Relaxed structures: PtPd12Bi3

One point defect at a time was put into PtPd12Bi3: Pd vacancy (site 1 of 5); Pt-on-Pd antisite (site 2 of 5); Pt-on-Bi antisite (site 2 of 2). The perfect cell has 32 atoms. Its lattice was held, and the atoms relaxed.

PtPd12Bi3 (P4/mmm), relaxed in r2SCAN:
{"group": "P4/mmm", "cell": {"a": 4.049, "c": 16.257}, "sites": [["Bi", "1d", 0.5, 0.5, 0.5], ["Bi", "2h", 0.5, 0.5, 0.2361], ["Pd", "1a", 0, 0, 0], ["Pd", "1b", 0, 0, 0.5], ["Pd", "2g", 0, 0, 0.2511], ["Pd", "4i", 0, 0.5, 0.118], ["Pd", "4i", 0, 0.5, 0.3738], ["Pt", "1c", 0.5, 0.5, 0]]}

PtPd12Bi3 (P4/mmm), relaxed in PBEsol:
{"group": "P4/mmm", "cell": {"a": 4.016, "c": 16.118}, "sites": [["Bi", "1d", 0.5, 0.5, 0.5], ["Bi", "2h", 0.5, 0.5, 0.2372], ["Pd", "1a", 0, 0, 0], ["Pd", "1b", 0, 0, 0.5], ["Pd", "2g", 0, 0, 0.2506], ["Pd", "4i", 0, 0.5, 0.1178], ["Pd", "4i", 0, 0.5, 0.3735], ["Pt", "1c", 0.5, 0.5, 0]]}

A neutral Pd vacancy (site 1 of 5) in PtPd12Bi3 (P4/mmm), 32-atom cell, relaxed in r2SCAN:
{"group": "I4/mmm", "cell": {"a": 5.726, "c": 32.515}, "sites": [["Bi", "4d", 0, 0.5, 0.25], ["Bi", "8g", 0, 0.5, 0.1167], ["Pd", "2b", 0, 0, 0.5], ["Pd", "4e", 0, 0, 0.124], ["Pd", "4e", 0, 0, 0.2498], ["Pd", "4e", 0, 0, 0.3763], ["Pd", "16m", 0.2434, 0.2434, 0.0562], ["Pd", "16m", 0.2499, 0.2499, 0.3139], ["Pt", "4c", 0, 0.5, 0]]}

A neutral Pd vacancy (site 1 of 5) in PtPd12Bi3 (P4/mmm), 32-atom cell, relaxed in PBEsol:
{"group": "I4/mmm", "cell": {"a": 5.68, "c": 32.236}, "sites": [["Bi", "4d", 0, 0.5, 0.25], ["Bi", "8g", 0, 0.5, 0.1173], ["Pd", "2b", 0, 0, 0.5], ["Pd", "4e", 0, 0, 0.1238], ["Pd", "4e", 0, 0, 0.2498], ["Pd", "4e", 0, 0, 0.3766], ["Pd", "16m", 0.2436, 0.2436, 0.0562], ["Pd", "16m", 0.2498, 0.2498, 0.3141], ["Pt", "4c", 0, 0.5, 0]]}

A neutral Pt-on-Pd antisite (site 2 of 5) in PtPd12Bi3 (P4/mmm), 32-atom cell, relaxed in r2SCAN:
{"group": "I4/mmm", "cell": {"a": 5.726, "c": 32.515}, "sites": [["Bi", "4c", 0, 0.5, 0], ["Bi", "8g", 0, 0.5, 0.1321], ["Pd", "2b", 0, 0, 0.5], ["Pd", "4e", 0, 0, 0.125], ["Pd", "4e", 0, 0, 0.2499], ["Pd", "4e", 0, 0, 0.3759], ["Pd", "16m", 0.2492, 0.2492, 0.0633], ["Pd", "16m", 0.2497, 0.2497, 0.309], ["Pt", "2a", 0, 0, 0], ["Pt", "4d", 0, 0.5, 0.25]]}

A neutral Pt-on-Pd antisite (site 2 of 5) in PtPd12Bi3 (P4/mmm), 32-atom cell, relaxed in PBEsol:
{"group": "I4/mmm", "cell": {"a": 5.68, "c": 32.236}, "sites": [["Bi", "4c", 0, 0.5, 0], ["Bi", "8g", 0, 0.5, 0.1315], ["Pd", "2b", 0, 0, 0.5], ["Pd", "4e", 0, 0, 0.1252], ["Pd", "4e", 0, 0, 0.2499], ["Pd", "4e", 0, 0, 0.3756], ["Pd", "16m", 0.2493, 0.2493, 0.0634], ["Pd", "16m", 0.2497, 0.2497, 0.3089], ["Pt", "2a", 0, 0, 0], ["Pt", "4d", 0, 0.5, 0.25]]}

A neutral Pt-on-Bi antisite (site 2 of 2) in PtPd12Bi3 (P4/mmm), 32-atom cell, relaxed in r2SCAN:
{"group": "I4mm", "cell": {"a": 5.726, "c": 32.515}, "sites": [["Bi", "2a", 0, 0, 0.2484], ["Bi", "2a", 0, 0, 0.3811], ["Bi", "2a", 0, 0, 0.6186], ["Bi", "2a", 0, 0, 0.7466], ["Bi", "2a", 0, 0, 0.8818], ["Pd", "4b", 0, 0.5, 0.001], ["Pd", "4b", 0, 0.5, 0.1236], ["Pd", "4b", 0, 0.5, 0.2489], ["Pd", "4b", 0, 0.5, 0.3752], ["Pd", "8c", 0.2459, 0.2459, 0.061], ["Pd", "8c", 0.2467, 0.2467, 0.1843], ["Pd", "8c", 0.2485, 0.2485, 0.4421], ["Pd", "8c", 0.249, 0.249, 0.8126], ["Pt", "2a", 0, 0, 0.001], ["Pt", "2a", 0, 0, 0.1215], ["Pt", "2a", 0, 0, 0.5039]]}

A neutral Pt-on-Bi antisite (site 2 of 2) in PtPd12Bi3 (P4/mmm), 32-atom cell, relaxed in PBEsol:
{"group": "I4mm", "cell": {"a": 5.68, "c": 32.236}, "sites": [["Bi", "2a", 0, 0, 0.2486], ["Bi", "2a", 0, 0, 0.3805], ["Bi", "2a", 0, 0, 0.6193], ["Bi", "2a", 0, 0, 0.7465], ["Bi", "2a", 0, 0, 0.8812], ["Pd", "4b", 0, 0.5, 0.0011], ["Pd", "4b", 0, 0.5, 0.1233], ["Pd", "4b", 0, 0.5, 0.249], ["Pd", "4b", 0, 0.5, 0.3755], ["Pd", "8c", 0.246, 0.246, 0.0608], ["Pd", "8c", 0.2464, 0.2464, 0.1842], ["Pd", "8c", 0.2485, 0.2485, 0.4422], ["Pd", "8c", 0.2489, 0.2489, 0.8128], ["Pt", "2a", 0, 0, 0.001], ["Pt", "2a", 0, 0, 0.1214], ["Pt", "2a", 0, 0, 0.5037]]}
